Relaxed structures: Si2GeC

Biaxial strain was applied to Si2GeC in the (0001) plane. Positive strain is tensile. Indices refer to the conventional cell of the ordered crystal (P63mc). The atoms and the rest of the lattice relaxed, so that the only stress is the imposed one.

Si2GeC (P63mc), relaxed in PBE (GPAW):
{"group": "P6_3mc", "cell": {"a": 3.477, "c": 11.916}, "sites": [["C", "2b", "1/3", "2/3", 0.2509], ["Ge", "2a", 0, 0, 0.0056], ["Si", "2a", 0, 0, 0.207], ["Si", "2b", "1/3", "2/3", 0.4125]]}

Si2GeC (P63mc), +1.5% biaxial strain in the (0001) plane, relaxed in PBE (GPAW):
{"group": "P6_3mc", "cell": {"a": 3.53, "c": 11.846}, "sites": [["C", "2b", "1/3", "2/3", 0.2511], ["Ge", "2a", 0, 0, 0.0043], ["Si", "2a", 0, 0, 0.2068], ["Si", "2b", "1/3", "2/3", 0.4139]]}

Si2GeC (P63mc), +3% biaxial strain in the (0001) plane, relaxed in PBE (GPAW):
{"group": "P6_3mc", "cell": {"a": 3.582, "c": 11.793}, "sites": [["C", "2b", "1/3", "2/3", 0.2513], ["Ge", "2a", 0, 0, 0.0031], ["Si", "2a", 0, 0, 0.2066], ["Si", "2b", "1/3", "2/3", 0.415]]}

Si2GeC (P63mc), +4.5% biaxial strain in the (0001) plane, relaxed in PBE (GPAW):
{"group": "P6_3mc", "cell": {"a": 3.634, "c": 11.747}, "sites": [["C", "2b", "1/3", "2/3", 0.2516], ["Ge", "2a", 0, 0, 0.002], ["Si", "2a", 0, 0, 0.2064], ["Si", "2b", "1/3", "2/3", 0.4161]]}

Si2GeC (P63mc), +4.5% biaxial strain in the (0001) plane, other dimensions held, relaxed in PBE (GPAW):
{"group": "P6_3mc", "cell": {"a": 3.634, "c": 11.915}, "sites": [["C", "2b", "1/3", "2/3", 0.2523], ["Ge", "2a", 0, 0, 0.002], ["Si", "2a", 0, 0, 0.2061], ["Si", "2b", "1/3", "2/3", 0.4156]]}
